AgSbCl2I2 (P3m1)

The starting structure is that of CdI2 (P6_3mc), with half of the I replaced by Cl and Cd replaced by equal parts of Ag and Sb in one ordered arrangement.

How was it computed?
GPAW relaxed the cell in PBE+D3(BJ), with GPAW's PBE PAW data sets, plane waves to 550 eV, Gaussian smearing of 0.1 eV, D3(BJ) dispersion.

Computing times, on virtual CPUs of a shared server
Method | k-points | One run
PBE+D3(BJ) (GPAW) | 10×10×4 | 2.8 min on 2 CPUs
r2SCAN+rVV10 (VASP) | 10×10×4 | not given
One run is the wall time to compute the 6-atom cell from scratch, at fixed geometry with those k-points, plus any analysis of its bands, orbitals and charges, which differs between methods.

A machine-learned potential finds that this structure, once disturbed, distorts and gains at least 157 meV per atom. The density of states is a broadened average over interpolated bands, and can be 20% or more from the value at the Fermi level itself. The formation energy's elemental references include the I2 molecule.

What does the calculation predict?
Property | PBE+D3(BJ)
Formation energy (eV/atom) | −0.458
Volume per atom (Å³) | 28.84
Density of states at E_F (states/eV per atom) | 0.51

It has no band gap in PBE+D3(BJ), and the states at the Fermi level are mainly I p and Ag d.

Where are the atoms?
The crystal is trigonal, P3m1 (No. 156), with a = 4.301 Å, c = 10.802 Å. Its sites are Cl 1c (2/3, 1/3, 0.3704), 1b (1/3, 2/3, 0.8635); Ag 1c (2/3, 1/3, 0.9917); Sb 1b (1/3, 2/3, 0.4854); I 1a (0, 0, 0.6517), 1a (0, 0, 0.1374).